Relaxed structures: RhNi4Cu15

The amount of Fe in RhNi4Cu15 was varied, by putting it in place of one Ni atom (site 2 of 2) in cells of 40 and 20 atoms. In each cell the atoms and the lattice relaxed.

RhNi4Cu15 (P4/mmm), relaxed in PBEsol:
{"group": "P4/mmm", "cell": {"a": 3.553, "c": 17.779}, "sites": [["Cu", "1c", 0.5, 0.5, 0], ["Cu", "2e", 0, 0.5, 0.5], ["Cu", "2h", 0.5, 0.5, 0.2045], ["Cu", "2h", 0.5, 0.5, 0.4015], ["Cu", "4i", 0, 0.5, 0.1057], ["Cu", "4i", 0, 0.5, 0.303], ["Ni", "2g", 0, 0, 0.2044], ["Ni", "2g", 0, 0, 0.4015], ["Rh", "1a", 0, 0, 0]]}

RhNi4Cu15 (P4/mmm), relaxed in HSE06:
{"group": "P4/mmm", "cell": {"a": 3.604, "c": 18.02}, "sites": [["Cu", "1c", 0.5, 0.5, 0], ["Cu", "2e", 0, 0.5, 0.5], ["Cu", "2h", 0.5, 0.5, 0.2045], ["Cu", "2h", 0.5, 0.5, 0.4016], ["Cu", "4i", 0, 0.5, 0.1055], ["Cu", "4i", 0, 0.5, 0.3031], ["Ni", "2g", 0, 0, 0.2045], ["Ni", "2g", 0, 0, 0.4016], ["Rh", "1a", 0, 0, 0]]}

Fe substituting for Ni (site 2 of 2) in RhNi4Cu15 (P4/mmm), 12.5% Fe, spin-polarized, relaxed in r2SCAN:
{"group": "I4mm", "cell": {"a": 5.062, "c": 35.616}, "sites": [["Cu", "4b", 0, 0.5, 0.1017], ["Cu", "4b", 0, 0.5, 0.2008], ["Cu", "4b", 0, 0.5, 0.2999], ["Cu", "4b", 0, 0.5, 0.3979], ["Cu", "4b", 0, 0.5, 0.4998], ["Cu", "8c", 0.2483, 0.2483, 0.6509], ["Cu", "8c", 0.2484, 0.2484, 0.7507], ["Cu", "8c", 0.2494, 0.2494, 0.0526], ["Cu", "8c", 0.2496, 0.2496, 0.3489], ["Cu", "8c", 0.2499, 0.2499, 0.447], ["Fe", "2a", 0, 0, 0.2007], ["Ni", "2a", 0, 0, 0.1022], ["Ni", "2a", 0, 0, 0.2994], ["Ni", "2a", 0, 0, 0.3979], ["Ni", "2a", 0, 0, 0.6014], ["Ni", "2a", 0, 0, 0.7008], ["Ni", "2a", 0, 0, 0.8001], ["Ni", "2a", 0, 0, 0.8978], ["Rh", "2a", 0, 0, 0.4999], ["Rh", "2a", 0, 0, 0.9997]]}

Fe substituting for Ni (site 2 of 2) in RhNi4Cu15 (P4/mmm), 12.5% Fe, spin-polarized, relaxed in PBEsol:
{"group": "I4mm", "cell": {"a": 5.034, "c": 35.581}, "sites": [["Cu", "4b", 0, 0.5, 0.1017], ["Cu", "4b", 0, 0.5, 0.2007], ["Cu", "4b", 0, 0.5, 0.2998], ["Cu", "4b", 0, 0.5, 0.398], ["Cu", "4b", 0, 0.5, 0.4998], ["Cu", "8c", 0.2489, 0.2489, 0.6509], ["Cu", "8c", 0.249, 0.249, 0.7505], ["Cu", "8c", 0.2495, 0.2495, 0.0525], ["Cu", "8c", 0.2496, 0.2496, 0.3489], ["Cu", "8c", 0.25, 0.25, 0.4472], ["Fe", "2a", 0, 0, 0.2007], ["Ni", "2a", 0, 0, 0.1021], ["Ni", "2a", 0, 0, 0.2994], ["Ni", "2a", 0, 0, 0.398], ["Ni", "2a", 0, 0, 0.6014], ["Ni", "2a", 0, 0, 0.7008], ["Ni", "2a", 0, 0, 0.8], ["Ni", "2a", 0, 0, 0.8979], ["Rh", "2a", 0, 0, 0.4999], ["Rh", "2a", 0, 0, 0.9998]]}

Fe substituting for Ni (site 2 of 2) in RhNi4Cu15 (P4/mmm), 25% Fe, spin-polarized, relaxed in r2SCAN:
20
Lattice="3.5717 0 0 0 3.5717 0 0 0 17.9846" pbc="T T T"
Cu 1.786 0 1.867
Cu 0 1.786 1.867
Ni 0 0 3.625
Cu 1.786 1.786 3.624
Cu 1.786 0 5.384
Cu 0 1.786 5.384
Fe 0 0 7.222
Cu 1.786 1.786 7.222
Cu 1.786 0 9.059
Cu 0 1.786 9.059
Ni 0 0 10.818
Cu 1.786 1.786 10.82
Cu 1.786 0 12.573
Cu 0 1.786 12.573
Ni 0 0 14.323
Cu 1.786 1.786 14.323
Cu 1.786 0 16.079
Cu 0 1.786 16.079
Rh 0 0 17.965
Cu 1.786 1.786 17.966

Fe substituting for Ni (site 2 of 2) in RhNi4Cu15 (P4/mmm), 25% Fe, spin-polarized, relaxed in PBEsol:
20
Lattice="3.5609 0 0 0 3.5609 0 0 0 17.837" pbc="T T T"
Cu 1.78 0 1.86
Cu 0 1.78 1.86
Ni 0 0 3.612
Cu 1.78 1.78 3.612
Cu 1.78 0 5.366
Cu 0 1.78 5.366
Fe 0 0 7.162
Cu 1.78 1.78 7.162
Cu 1.78 0 8.956
Cu 0 1.78 8.956
Ni 0 0 10.709
Cu 1.78 1.78 10.711
Cu 1.78 0 12.458
Cu 0 1.78 12.458
Ni 0 0 14.203
Cu 1.78 1.78 14.201
Cu 1.78 0 15.952
Cu 0 1.78 15.952
Rh 0 0 17.825
Cu 1.78 1.78 17.826

Fe substituting for Ni (site 2 of 2) in RhNi4Cu15 (P4/mmm), 25% Fe, spin-polarized, relaxed in HSE06:
20
Lattice="3.6193 0 0 0 3.6193 0 0 0 18.2134" pbc="T T T"
Cu 1.81 0 1.859
Cu 0 1.81 1.859
Ni 0 0 3.638
Cu 1.81 1.81 3.63
Cu 1.81 0 5.404
Cu 0 1.81 5.404
Fe 0 0 7.31
Cu 1.81 1.81 7.313
Cu 1.81 0 9.218
Cu 0 1.81 9.218
Ni 0 0 10.985
Cu 1.81 1.81 10.994
Cu 1.81 0 12.758
Cu 0 1.81 12.758
Ni 0 0 14.52
Cu 1.81 1.81 14.523
Cu 1.81 0 16.295
Cu 0 1.81 16.295
Rh 0 0 18.184
Cu 1.81 1.81 18.183
